Relaxed structures from a DFT study of C on Zr's site in HfZrO4 (Cmmm)

They can include metastable forms and reference structures, such as a clean host or a free molecule. Learned potentials proposed many of the starting structures, and made any amorphous part.

A periodic cell (CHf24O96Zr23, charge +2), relaxed in r2SCAN:
144
Lattice="-13.71 0 0 -6.855 -6.8707 9.7154 -6.855 6.8707 9.7154" pbc="T T T"
O -2.199 -0.001 0.012
Hf -0.278 -0.003 0.025
O -9.225 -0.245 0.444
Zr -3.592 -0.013 1.645
C -9.778 -0.665 1.659
O -11.098 -0.054 1.687
O -9.089 -0.278 2.829
O -11.628 -0.143 3.041
O -15.857 -0.009 3.197
Hf -13.821 -0.016 3.198
Hf -6.914 -0.045 3.206
O -4.862 -0.014 3.264
O -13.698 -1.32 4.81
O -6.933 -1.334 4.833
Zr -10.29 -0.003 4.797
O -13.684 1.305 4.795
O -7.001 1.295 4.79
O -10.256 2.084 4.812
O -10.268 -2.112 4.861
O -3.439 -2.12 4.867
Zr -3.45 -0.007 4.878
O -3.438 2.111 4.855
O -15.797 0.014 6.446
Hf -13.717 -0.001 6.442
O -11.619 -0.009 6.358
O -8.972 -0.011 6.401
Hf -17.14 3.437 6.45
O -12.367 -3.473 6.478
O -8.198 -3.477 6.484
O -5.505 -3.451 6.492
Hf -17.138 -3.44 6.488
O -15.059 -3.44 6.459
Hf -10.278 -3.441 6.497
Hf -6.879 0 6.453
O -4.804 0.022 6.455
O -15.063 3.424 6.468
O -12.365 3.432 6.461
Hf -10.275 3.429 6.453
O -5.508 3.415 6.476
O -8.194 3.457 6.492
O -17.138 -2.091 8.048
O -13.908 -5.587 8.149
O -10.3 -4.775 8.101
Zr -13.727 -3.432 8.096
Zr -6.856 -3.427 8.105
O -10.293 -2.117 8.092
O -13.703 -1.322 8.055
O -6.886 -1.316 8.068
Zr -17.139 -0.024 8.094
Zr -10.295 0.001 8.056
O -13.693 1.302 8.062
O -6.883 1.32 8.074
O -17.13 2.133 8.086
O -10.288 2.103 8.076
Zr -13.702 3.407 8.085
Zr -6.839 3.424 8.101
O -17.154 4.798 8.127
O -10.303 4.758 8.082
O -13.835 5.548 8.114
O -6.795 -5.571 8.172
O -17.127 -4.811 8.156
O -6.798 5.564 8.17
O -12.38 -3.465 9.709
O -8.212 -3.461 9.716
O -19.23 -3.393 9.71
O -15.048 -3.354 9.694
Hf -10.299 -3.443 9.717
O -18.494 0.039 9.692
O -15.801 0.035 9.7
Hf -13.713 -0.02 9.7
O -11.633 -0.006 9.686
O -8.95 -0.002 9.675
Hf -6.865 -0.002 9.7
Hf -17.106 3.401 9.67
O -15.04 3.38 9.699
O -12.362 3.42 9.701
Hf -10.282 3.423 9.702
O -8.197 3.439 9.705
O -19.189 3.453 9.733
Hf -17.136 -3.422 9.774
Hf -13.745 6.833 9.75
O -20.572 -5.565 11.303
O -13.768 -5.574 11.33
O -10.324 -4.783 11.332
O -17.049 -4.568 11.333
Zr -20.557 -3.425 11.331
Zr -13.746 -3.44 11.333
O -10.29 -2.117 11.326
O -17.168 -2.003 11.334
O -20.584 -1.316 11.326
O -13.705 -1.327 11.328
Zr -17.161 0.043 11.324
Zr -10.277 -0.003 11.291
O -20.584 1.316 11.326
O -13.695 1.294 11.329
O -10.278 2.108 11.327
O -17.153 2.186 11.334
Zr -20.557 3.418 11.33
Zr -13.703 3.383 11.334
O -10.315 4.761 11.326
O -20.622 5.547 11.292
O -13.677 5.508 11.322
O -16.846 4.82 11.365
O -21.923 -3.451 12.942
O -12.375 -3.455 12.948
Hf -17.139 -3.43 12.896
Hf -10.295 -3.439 12.941
O -11.637 -0.006 12.925
O -19.198 3.453 12.936
O -19.234 -3.406 12.955
O -15.046 -3.348 12.972
O -22.669 -0.002 12.961
Hf -20.579 -0.003 12.95
O -18.491 0.037 12.968
O -15.79 0.033 12.952
Hf -13.72 -0.022 12.955
O -21.907 3.439 12.95
Hf -17.112 3.403 13.01
O -15.034 3.361 12.972
O -12.358 3.42 12.956
Hf -10.279 3.429 12.951
Zr -17.112 -0.025 14.546
Zr -10.343 0.004 14.517
Zr -20.573 -3.434 14.557
Zr -13.718 -3.435 14.565
O -17.137 -2.087 14.613
O -10.303 -2.106 14.567
O -20.586 -1.316 14.585
O -13.671 -1.316 14.611
O -20.589 1.315 14.58
O -13.659 1.293 14.604
O -17.128 2.114 14.585
O -10.296 2.099 14.574
Zr -20.556 3.425 14.566
Zr -13.697 3.407 14.579
O -22.65 -0.013 16.174
Hf -20.552 -0.002 16.188
O -18.511 0.02 16.184
O -15.78 0.008 16.23
Hf -13.686 -0.001 16.227
O -11.568 -0.002 16.307
Zr -23.828 0.001 17.732
Zr -17.204 -0.009 17.762
O -18.583 -0.007 19.403

A periodic cell (CHf24O96Zr23, charge +4), relaxed in r2SCAN:
144
Lattice="-13.71 0 0 -6.855 -6.8707 9.7154 -6.855 6.8707 9.7154" pbc="T T T"
O -9.024 -0.297 0.445
C -9.379 -0.821 1.592
Zr -3.5 -0.002 1.635
O -11.151 0.751 1.74
O -8.971 -0.341 2.737
O -11.602 0.428 3.062
O -15.812 -0.012 3.208
Hf -6.776 -0.029 3.207
Hf -13.796 0.058 3.202
O -4.776 -0.007 3.263
Zr -13.674 -3.417 4.845
O -10.289 -2.078 4.818
O -13.602 -1.282 4.784
O -6.882 -1.322 4.826
O -13.723 1.334 4.839
O -6.951 1.298 4.788
O -17.118 2.101 4.849
O -10.203 2.11 4.846
O -17.129 -2.131 4.877
Zr -17.114 -0.013 4.891
Zr -10.292 0.012 4.857
Hf -17.131 -3.473 6.44
O -15.052 -3.425 6.45
O -11.593 0.024 6.38
O -8.949 -0.002 6.392
Hf -17.133 3.431 6.417
O -12.357 -3.458 6.489
O -5.491 -3.451 6.482
Hf -10.273 -3.408 6.506
O -8.192 -3.443 6.467
O -15.777 -0.035 6.471
Hf -13.706 0.007 6.453
Hf -6.848 0.006 6.453
O -4.766 0.003 6.463
O -12.35 3.442 6.467
Hf -10.265 3.427 6.512
O -5.496 3.415 6.457
O -15.059 3.452 6.479
O -8.181 3.48 6.495
O -13.854 -5.577 8.128
O -6.777 -5.557 8.146
O -10.263 -4.756 8.08
Zr -13.732 -3.43 8.094
Zr -6.858 -3.413 8.094
O -17.139 -2.159 8.097
O -10.28 -2.096 8.084
O -13.697 -1.325 8.068
O -6.855 -1.305 8.07
Zr -17.126 -0.038 8.098
Zr -10.261 0.01 8.084
O -13.689 1.313 8.067
O -6.851 1.334 8.069
O -17.109 2.098 8.066
O -10.25 2.11 8.094
Zr -13.692 3.426 8.085
Zr -6.818 3.445 8.092
O -17.13 4.778 8.124
O -10.275 4.772 8.091
O -13.776 5.566 8.1
O -17.114 -4.861 8.182
O -6.748 5.584 8.156
Hf -17.092 3.338 9.628
Hf -7.079 -6.843 9.728
O -15.082 -3.462 9.733
O -12.373 -3.456 9.692
O -19.217 -3.43 9.717
Hf -17.156 -3.415 9.68
Hf -10.289 -3.433 9.71
O -8.207 -3.419 9.699
Hf -20.55 0.023 9.697
O -18.461 0.002 9.705
O -15.785 0.001 9.702
Hf -13.687 -0.011 9.699
O -11.605 0.002 9.678
O -8.922 0.006 9.676
O -15.033 3.436 9.724
O -12.332 3.423 9.686
Hf -10.25 3.444 9.718
O -19.155 3.452 9.723
O -8.164 3.482 9.712
O -8.996 6.847 9.714
Hf -13.613 6.858 9.725
O -13.688 -5.571 11.328
O -20.665 -5.516 11.292
O -10.295 -4.773 11.318
Zr -20.578 -3.39 11.332
Zr -13.709 -3.438 11.331
O -17.115 -2.155 11.33
O -10.283 -2.115 11.32
O -20.562 -1.292 11.318
O -13.693 -1.33 11.32
Zr -17.127 -0.005 11.32
Zr -10.253 0 11.29
O -20.544 1.344 11.319
O -13.681 1.302 11.324
O -10.252 2.116 11.325
O -17.118 2.164 11.33
Zr -13.639 3.393 11.325
Zr -20.52 3.451 11.325
O -10.287 4.77 11.332
O -16.947 4.963 11.305
O -13.576 5.52 11.31
O -20.455 5.609 11.3
O -17.299 -4.848 11.443
O -21.918 -3.421 12.949
O -15.073 -3.417 12.935
Hf -10.287 -3.441 12.929
O -22.639 0.003 12.943
Hf -20.553 0.023 12.941
O -18.451 0.006 12.948
O -15.772 0.001 12.938
Hf -13.692 -0.018 12.944
O -11.614 -0.004 12.91
O -15.031 3.44 12.931
Hf -10.248 3.431 12.942
O -21.875 3.478 12.942
O -19.161 3.468 12.927
O -12.368 -3.453 12.955
O -19.227 -3.4 12.959
Hf -17.154 -3.365 13.029
Hf -17.095 3.374 13.018
O -12.33 3.42 12.962
Zr -17.087 0.003 14.54
Zr -10.314 -0.011 14.484
Zr -20.575 -3.41 14.567
Zr -13.725 -3.435 14.562
O -17.137 -2.095 14.603
O -10.29 -2.112 14.557
O -20.552 -1.295 14.572
O -13.657 -1.318 14.591
O -20.539 1.341 14.566
O -13.653 1.305 14.584
O -23.977 2.092 14.564
O -17.103 2.125 14.574
Zr -13.686 3.421 14.567
O -22.608 -0.019 16.132
Hf -20.504 0.012 16.169
O -18.462 0.027 16.171
O -15.745 0.002 16.197
Hf -13.659 0.002 16.207
O -11.529 -0.01 16.274
Zr -23.787 -0.045 17.667
Zr -17.139 0.005 17.745
O -18.485 0.018 19.389

A periodic cell (CHf24O96Zr23, charge -2), relaxed in r2SCAN:
144
Lattice="-13.71 0 0 -6.855 -6.8707 9.7154 -6.855 6.8707 9.7154" pbc="T T T"
Zr -3.428 0.021 1.619
C -10.291 0.723 1.628
O -15.812 0.016 3.245
Hf -13.688 0.007 3.237
Hf -6.878 0.007 3.237
O -4.753 0.017 3.244
O -11.751 0.102 3.447
O -8.814 0.097 3.446
Zr -10.282 0.013 4.744
O -3.428 -2.108 4.848
Zr -3.427 0.015 4.849
Zr -13.714 -3.421 4.853
Zr -6.851 -3.421 4.853
O -10.283 -2.1 4.865
O -13.765 -1.329 4.876
O -6.799 -1.329 4.876
O -13.801 1.346 4.888
O -6.766 1.346 4.888
O -17.137 2.133 4.865
O -10.281 2.181 4.867
Zr -13.72 3.425 4.866
Zr -6.845 3.425 4.866
Hf -17.137 -3.464 6.425
O -5.506 -3.45 6.48
O -15.059 -3.449 6.48
O -12.365 -3.404 6.474
Hf -10.283 -3.405 6.461
O -8.2 -3.403 6.473
O -15.796 0.011 6.491
Hf -13.699 0.004 6.475
O -11.644 0.028 6.513
O -8.921 0.028 6.513
Hf -6.866 0.004 6.475
O -4.769 0.011 6.49
O -12.361 3.42 6.474
Hf -10.282 3.407 6.529
O -8.203 3.421 6.475
Hf -17.137 3.465 6.494
O -15.055 3.468 6.482
O -5.51 3.467 6.482
O -17.138 -2.069 8.038
O -13.62 -5.525 8.067
O -6.946 -5.525 8.066
O -17.137 -4.691 8.087
O -10.282 -4.737 8.091
Zr -13.701 -3.446 8.089
Zr -6.864 -3.446 8.089
O -10.283 -2.105 8.103
O -13.722 -1.327 8.104
O -6.842 -1.327 8.104
Zr -10.283 -0.004 8.06
Zr -17.137 0.096 8.079
O -13.728 1.33 8.107
O -6.837 1.33 8.107
O -17.137 2.134 8.084
O -10.282 2.122 8.126
Zr -13.705 3.45 8.102
Zr -6.859 3.45 8.102
O -17.14 4.77 8.09
O -10.283 4.763 8.107
O -13.651 5.542 8.078
O -6.911 5.542 8.078
Hf -17.137 -3.279 9.568
Hf -20.544 -6.864 9.718
Hf -13.731 -6.864 9.718
O -11.607 -6.854 9.71
O -8.958 -6.854 9.71
O -19.195 -3.455 9.723
O -15.08 -3.455 9.723
O -12.368 -3.416 9.721
Hf -10.282 -3.427 9.712
O -8.197 -3.416 9.721
O -18.48 -0.034 9.716
O -15.795 -0.035 9.716
Hf -13.704 0.003 9.713
O -11.633 0.004 9.722
O -8.932 0.004 9.722
Hf -6.86 0.003 9.714
O -19.227 3.438 9.705
O -15.047 3.439 9.704
O -12.362 3.435 9.726
O -8.202 3.436 9.726
Hf -10.282 3.454 9.732
Hf -17.137 3.527 9.767
O -20.592 -5.531 11.335
O -13.684 -5.531 11.335
O -17.138 -4.954 11.349
O -10.282 -4.737 11.335
Zr -20.564 -3.438 11.335
Zr -13.711 -3.438 11.335
O -17.137 -2.185 11.335
O -10.283 -2.107 11.335
O -20.557 -1.324 11.335
O -13.717 -1.324 11.335
Zr -17.137 0.014 11.335
Zr -10.282 0.003 11.335
O -20.547 1.327 11.335
O -13.728 1.327 11.335
O -17.137 2.073 11.335
O -10.282 2.121 11.335
Zr -20.544 3.453 11.335
Zr -13.731 3.453 11.335
O -17.138 4.665 11.335
O -10.282 4.77 11.335
O -20.578 5.551 11.335
O -13.696 5.551 11.336
O -19.196 -3.453 12.949
O -15.079 -3.452 12.948
O -21.907 -3.416 12.949
O -12.368 -3.417 12.949
O -22.642 0.004 12.948
O -11.632 0.004 12.948
O -21.912 3.436 12.944
O -12.362 3.435 12.944
Hf -17.137 3.526 12.904
Hf -10.282 3.453 12.938
Hf -10.283 -3.428 12.959
Hf -20.57 0.003 12.957
O -18.48 -0.034 12.953
O -15.794 -0.035 12.953
Hf -13.704 0.003 12.957
O -19.227 3.438 12.966
O -15.048 3.438 12.966
Hf -17.137 -3.278 13.102
O -10.282 2.121 14.545
O -17.138 -2.068 14.634
O -10.283 -2.106 14.567
O -20.553 -1.327 14.567
O -13.722 -1.327 14.566
Zr -23.992 -0.005 14.612
Zr -17.137 0.096 14.59
O -20.546 1.331 14.564
O -13.729 1.331 14.564
O -17.137 2.135 14.587
O -22.63 0.028 16.157
Hf -20.575 0.004 16.196
O -18.479 0.013 16.179
O -15.796 0.012 16.179
Hf -13.699 0.004 16.196
O -11.644 0.028 16.156
Zr -17.138 0.016 17.821
Zr -23.992 0.014 17.928
O -25.464 0.101 19.22
O -22.521 0.092 19.219

A periodic cell (CHf24O96Zr23, charge -1, atomic moments summing to 0.7 μB), relaxed in r2SCAN:
144
Lattice="-13.71 0 0 -6.855 -6.8707 9.7154 -6.855 6.8707 9.7154" pbc="T T T"
Hf -6.907 0.006 0.014
Zr -3.483 0.017 1.593
C -10.834 0.722 1.954
O -11.539 0.311 2.939
O -15.801 0.012 3.249
Hf -13.826 0.032 3.216
Hf -6.874 0.002 3.239
O -4.754 0.008 3.256
O -8.828 0.057 3.437
O -10.34 -2.074 4.847
O -13.616 -1.293 4.808
Zr -10.147 0.014 4.849
O -13.682 1.329 4.842
Zr -13.694 -3.429 4.857
Zr -6.844 -3.428 4.862
O -3.433 -2.105 4.859
O -6.794 -1.328 4.887
Zr -3.461 0.01 4.875
O -6.774 1.334 4.897
O -17.143 2.118 4.873
O -10.319 2.14 4.869
Zr -6.855 3.425 4.873
Hf -17.139 -3.454 6.454
O -15.055 -3.406 6.473
O -12.37 -3.406 6.489
Hf -10.292 -3.41 6.469
O -8.21 -3.392 6.471
O -5.509 -3.438 6.496
O -15.767 -0.014 6.466
Hf -13.665 0.003 6.475
O -11.611 0.026 6.501
O -8.92 0.017 6.484
Hf -6.821 -0.002 6.487
O -4.753 -0.011 6.512
O -15.059 3.44 6.488
O -12.367 3.425 6.484
Hf -10.293 3.421 6.527
O -8.213 3.42 6.482
Hf -17.143 3.451 6.509
O -5.516 3.451 6.489
O -13.64 -5.525 8.081
O -6.934 -5.528 8.076
O -17.145 -4.73 8.08
O -10.287 -4.734 8.092
Zr -13.716 -3.446 8.101
Zr -6.879 -3.438 8.097
O -17.133 -2.113 8.108
O -10.285 -2.098 8.108
O -13.704 -1.321 8.1
O -6.855 -1.32 8.111
Zr -10.3 0 8.117
Zr -17.094 0.054 8.106
O -13.705 1.32 8.098
O -6.85 1.327 8.105
O -17.129 2.104 8.089
O -10.279 2.117 8.128
Zr -13.71 3.449 8.111
Zr -6.861 3.446 8.108
O -17.162 4.755 8.113
O -10.289 4.759 8.113
O -13.659 5.539 8.09
O -6.881 5.548 8.1
Hf -17.157 -3.393 9.626
Hf -20.555 -6.854 9.71
O -11.619 -6.857 9.707
O -8.967 -6.859 9.726
O -18.589 -6.726 9.669
O -19.226 -3.452 9.727
O -15.086 -3.485 9.739
O -12.377 -3.411 9.726
Hf -10.295 -3.426 9.722
O -8.213 -3.408 9.725
Hf -20.564 0.012 9.721
O -18.472 -0.028 9.715
O -15.781 -0.03 9.732
Hf -13.699 0.002 9.724
O -11.622 0.004 9.739
O -8.933 0.007 9.732
O -19.232 3.421 9.713
O -15.049 3.427 9.714
O -12.363 3.427 9.733
O -8.204 3.445 9.732
Hf -10.284 3.452 9.743
Hf -17.14 3.496 9.775
O -20.633 -5.518 11.343
O -10.292 -4.743 11.346
Zr -20.587 -3.412 11.345
Zr -13.72 -3.445 11.345
O -17.132 -2.196 11.335
O -10.283 -2.107 11.348
O -20.572 -1.311 11.343
O -13.714 -1.328 11.339
Zr -17.14 -0.007 11.348
O -20.559 1.332 11.345
O -13.717 1.323 11.342
O -17.131 2.059 11.347
O -10.274 2.119 11.349
Zr -13.728 3.448 11.345
Zr -20.548 3.451 11.342
O -17.153 4.658 11.34
O -10.285 4.77 11.35
O -13.688 5.547 11.345
O -13.666 -5.54 11.35
Zr -10.269 0.003 11.381
O -20.565 5.567 11.356
O -17.368 -4.93 11.462
Hf -17.134 3.499 12.904
O -15.088 -3.469 12.959
O -21.922 -3.429 12.969
O -19.229 -3.399 12.964
O -12.376 -3.42 12.962
Hf -10.296 -3.425 12.973
O -22.641 0.005 12.98
Hf -20.571 0.013 12.97
O -18.483 -0.036 12.96
O -15.793 -0.037 12.961
Hf -13.701 -0.002 12.961
O -11.629 0.001 12.972
O -19.224 3.412 12.962
O -15.048 3.441 12.979
O -12.36 3.431 12.955
Hf -10.282 3.444 12.958
O -21.908 3.458 12.964
Hf -17.155 -3.313 13.073
Zr -20.575 -3.418 14.59
O -23.997 -2.113 14.587
O -17.146 -2.087 14.631
O -20.565 -1.318 14.58
O -13.722 -1.331 14.575
Zr -17.139 0.078 14.593
O -20.55 1.338 14.579
O -13.722 1.326 14.574
O -17.137 2.132 14.6
O -10.283 2.121 14.572
Zr -23.994 -0.006 14.658
O -22.641 0.015 16.206
Hf -20.588 0.005 16.216
O -18.482 0.009 16.188
O -15.797 0 16.19
Hf -13.698 0 16.195
O -11.649 0.014 16.198
Zr -17.14 0.015 17.816
Zr -24.013 -0.003 17.998
O -22.544 0.066 19.267

A periodic cell (CHf24O96Zr23, charge +3, atomic moments summing to 0.8 μB), relaxed in r2SCAN:
144
Lattice="-13.71 0 0 -6.855 -6.8707 9.7154 -6.855 6.8707 9.7154" pbc="T T T"
C -9.355 -0.842 1.602
Zr -3.446 -0.003 1.667
O -8.991 -0.309 2.731
O -15.811 -0.001 3.214
Hf -13.667 0.007 3.234
Hf -6.755 -0.021 3.218
O -4.767 0.017 3.272
O -11.728 0.007 3.446
O -17.119 -2.108 4.842
O -6.908 -1.322 4.824
Zr -10.355 -0.033 4.771
O -6.969 1.303 4.794
O -10.197 2.089 4.831
Zr -6.887 3.428 4.848
Zr -13.711 -3.418 4.856
O -10.221 -2.136 4.86
O -13.789 -1.329 4.871
Zr -17.063 0.013 4.89
O -13.8 1.333 4.875
O -17.114 2.138 4.867
Zr -13.745 3.422 4.856
Hf -17.134 -3.445 6.41
O -11.617 -0.015 6.418
O -4.778 0.038 6.439
O -5.507 3.429 6.445
Hf -17.141 3.485 6.433
O -15.057 -3.458 6.473
O -12.36 -3.462 6.481
O -8.193 -3.47 6.485
Hf -10.273 -3.428 6.517
O -5.499 -3.443 6.461
O -15.796 0.022 6.512
Hf -13.709 -0.002 6.469
O -8.935 -0.007 6.483
Hf -6.887 0.005 6.462
O -12.355 3.418 6.457
Hf -10.272 3.382 6.504
O -15.067 3.476 6.496
O -8.19 3.467 6.501
O -17.151 -2.067 7.996
Zr -10.269 -0.015 8.049
O -13.819 -5.587 8.148
O -6.764 -5.558 8.147
O -10.28 -4.781 8.096
O -17.109 -4.75 8.121
Zr -13.72 -3.443 8.092
Zr -6.842 -3.417 8.09
O -10.285 -2.125 8.101
O -13.712 -1.34 8.088
O -6.847 -1.312 8.079
Zr -17.179 0.042 8.075
O -13.704 1.314 8.098
O -6.828 1.334 8.091
O -10.273 2.099 8.097
O -17.129 2.154 8.078
Zr -13.688 3.417 8.091
Zr -6.816 3.439 8.096
O -17.17 4.834 8.145
O -10.283 4.752 8.076
O -13.728 5.55 8.106
O -6.744 5.581 8.16
Hf -17.139 -3.253 9.601
Hf -17.099 3.391 9.644
Hf -7.061 -6.844 9.741
O -12.371 -3.466 9.702
O -8.201 -3.454 9.702
O -19.21 -3.363 9.703
O -15.084 -3.424 9.723
Hf -10.286 -3.449 9.719
O -18.477 -0.009 9.723
O -15.811 -0.011 9.704
Hf -13.705 -0.024 9.705
O -11.628 -0.012 9.696
O -8.934 -0.003 9.694
Hf -6.862 0.008 9.709
O -15.039 3.448 9.726
O -12.338 3.419 9.696
Hf -10.256 3.433 9.709
O -19.165 3.461 9.733
O -8.172 3.459 9.705
Hf -13.598 6.835 9.733
O -8.983 6.865 9.708
O -15.814 6.5 10.167
O -17.911 -6.002 10.608
O -17.348 -4.88 11.066
O -13.693 -5.575 11.325
O -20.579 -5.536 11.307
O -10.296 -4.769 11.336
Zr -20.57 -3.409 11.322
Zr -13.707 -3.444 11.325
O -17.135 -2.158 11.348
O -10.291 -2.119 11.323
O -20.566 -1.307 11.336
O -13.707 -1.338 11.339
Zr -17.133 0.014 11.322
Zr -10.282 -0.003 11.283
O -20.546 1.331 11.329
O -13.696 1.297 11.332
O -10.27 2.113 11.319
O -17.135 2.173 11.328
Zr -20.533 3.441 11.331
Zr -13.647 3.388 11.331
O -10.284 4.765 11.322
O -16.939 4.953 11.328
O -13.566 5.511 11.342
O -20.512 5.576 11.286
O -15.094 -3.475 12.909
O -21.919 -3.414 12.935
Hf -10.29 -3.435 12.938
O -22.649 0.004 12.944
O -15.786 0.001 12.944
O -11.621 -0.002 12.947
O -21.889 3.44 12.933
O -15.044 3.425 12.926
Hf -10.26 3.44 12.927
O -19.177 3.481 12.948
O -19.217 -3.474 12.951
Hf -17.163 -3.401 13.029
O -12.378 -3.446 12.963
Hf -20.565 0.011 12.954
O -18.466 0.003 12.957
Hf -13.7 -0.016 12.953
Hf -17.113 3.366 13.039
O -12.343 3.409 12.972
Zr -17.106 -0.013 14.545
Zr -10.289 0.011 14.499
O -23.972 2.104 14.55
O -17.139 -2.135 14.56
O -10.284 -2.085 14.56
O -20.58 -1.315 14.581
O -13.696 -1.325 14.593
O -20.575 1.323 14.582
O -13.685 1.303 14.591
O -17.118 2.095 14.581
Zr -13.712 3.425 14.569
O -22.652 0.006 16.227
Hf -20.541 -0.004 16.182
O -18.482 0.004 16.168
O -15.77 -0.014 16.205
Hf -13.693 0.001 16.211
O -11.568 0.025 16.264
Zr -23.911 0.049 17.725
Zr -17.172 -0.015 17.762
O -18.472 -0.003 19.416

A periodic cell (CHf12O48Zr11, charge +4), relaxed in r2SCAN:
72
Lattice="6.855 -6.8707 0 -6.855 -6.8707 0 0 0 -9.7154" pbc="T T T"
Hf -0.001 -13.702 -9.678
O -1.34 -10.301 -9.705
O 2.202 -6.874 -9.703
O 1.388 -3.446 -9.681
O -4.658 -6.619 -9.581
O -3.445 -6.147 -8.83
O -3.569 -4.837 -8.35
O 0.054 -12.428 -8.06
Zr 0.022 -10.31 -8.102
O 3.467 -9.001 -8.1
O 0.004 -8.182 -8.145
Zr 3.567 -6.858 -8.076
O -0.078 -5.584 -8.131
O 3.473 -4.717 -8.085
Zr -0.001 -3.444 -8.103
O 0.024 -1.321 -8.115
O -3.454 -8.743 -7.902
C -3.448 -7.667 -7.183
O -2.309 -7.164 -6.719
O -4.517 -7.177 -6.613
O -1.348 -10.315 -6.488
O 1.368 -10.272 -6.481
Hf 3.427 -10.275 -6.457
Hf 0.087 -6.913 -6.528
O 4.836 -6.866 -6.453
O 2.103 -6.841 -6.5
O 1.364 -3.499 -6.469
O -1.36 -3.447 -6.509
Hf 0.03 -0.05 -6.486
Hf 3.441 -3.58 -6.356
O 0.111 -12.444 -4.9
Zr -0.003 -10.319 -4.864
O 3.444 -9.002 -4.906
O -0.086 -8.169 -4.871
O -0.224 -5.606 -4.913
O -3.367 -4.796 -4.91
Zr -0.011 -3.456 -4.867
O 0.045 -1.336 -4.869
O -3.357 -8.975 -4.842
Zr 3.438 -6.9 -4.849
Zr -3.154 -6.835 -4.761
O 3.461 -4.781 -4.777
O -4.702 -6.844 -3.376
O 1.37 -10.277 -3.26
Hf -6.84 -6.862 -3.272
O 4.817 -6.867 -3.257
O 1.372 -3.48 -3.265
Hf -3.409 -3.449 -3.262
O -1.334 -10.316 -3.227
Hf -3.402 -10.225 -3.209
Hf 0.024 -6.86 -3.219
O 2.098 -6.837 -3.249
O -1.324 -3.397 -3.216
O -2.094 -6.844 -3.064
O 3.439 -8.916 -1.722
Zr -3.667 -6.81 -1.699
Zr 3.504 -6.806 -1.67
O 0.109 -12.421 -1.63
Zr 0.032 -10.291 -1.624
O -0.034 -8.151 -1.586
O 0.025 -5.546 -1.575
O -3.414 -4.737 -1.624
O 3.447 -4.703 -1.573
Zr 0.051 -3.41 -1.619
O 0.274 -1.262 -1.594
O -3.42 -8.886 -1.541
Hf 3.45 -10.136 -0.115
Hf -3.402 -10.315 -0.019
O 1.367 -10.218 -0.02
Hf 0.266 -6.866 -0.001
O 4.834 -6.866 -0.026
O -1.332 -3.372 -0.034

A periodic cell (CHf12O48Zr11, charge +4), relaxed in r2SCAN:
72
Lattice="6.855 -6.8707 0 -6.855 -6.8707 0 0 0 -9.7154" pbc="T T T"
O -1.371 -10.357 -9.659
O 4.748 -6.803 -9.662
O -1.408 -3.447 -9.681
O -2.188 -7.13 -9.23
Zr 0.03 -10.209 -8.106
O 3.395 -8.988 -8.12
O -3.244 -8.766 -8.101
O 0.067 -8.172 -8.114
C -2.563 -7.659 -8.093
Zr 3.337 -6.835 -8.15
O 0.011 -5.541 -8.117
O 3.339 -4.696 -8.123
Zr -0.01 -3.424 -8.116
O -0.018 -1.282 -8.071
O 0.382 -12.416 -8.024
O -3.889 -4.819 -7.961
O -4.669 -5.839 -7.707
O -2.24 -7.114 -6.951
O -1.362 -10.365 -6.533
O 1.334 -10.184 -6.46
O 2.041 -6.868 -6.48
Hf 6.604 -6.912 -6.461
Hf 0.049 -6.844 -6.502
O 4.681 -6.826 -6.498
O -1.394 -3.42 -6.51
O 1.344 -3.411 -6.508
Hf 3.402 -10.127 -6.394
Hf 3.412 -3.495 -6.442
O -3.463 -4.785 -4.951
O 0.083 -12.438 -4.932
Zr -0.016 -10.302 -4.873
O -3.48 -8.926 -4.934
O -0.098 -8.166 -4.892
O -0.102 -5.562 -4.905
O 3.385 -4.73 -4.871
Zr -0.015 -3.448 -4.876
O 0.065 -1.3 -4.928
O 3.388 -8.951 -4.789
Zr 3.32 -6.833 -4.809
Zr -3.361 -6.86 -4.732
Hf 0.022 -13.71 -3.266
O -1.386 -10.308 -3.291
Hf -3.461 -10.237 -3.261
O -2.105 -6.857 -3.277
O 4.773 -6.827 -3.328
O -1.386 -3.453 -3.296
O 1.314 -10.329 -3.232
O -4.716 -6.869 -3.242
Hf -0.014 -6.893 -3.235
O 2.054 -6.827 -3.192
Hf -3.463 -3.516 -3.244
O 1.308 -3.438 -3.236
O -0.085 -12.431 -1.65
O 3.428 -8.974 -1.668
Zr 3.55 -6.845 -1.656
O 3.422 -4.736 -1.657
O -0.159 -1.332 -1.688
Zr -0.082 -10.33 -1.635
O -3.342 -8.979 -1.635
O -0.123 -8.18 -1.605
O -0.163 -5.567 -1.595
O -3.381 -4.769 -1.58
Zr -0.082 -3.442 -1.643
Zr -3.456 -6.884 -1.475
O -4.907 -7.009 -0.289
Hf 3.381 -10.193 -0.103
O 2.079 -6.863 -0.08
Hf 3.397 -3.482 -0.095
Hf 0.02 -0.09 -0.075
O 1.325 -10.29 -0.046
Hf 0.082 -6.85 -0.016
O 1.325 -3.372 -0.04
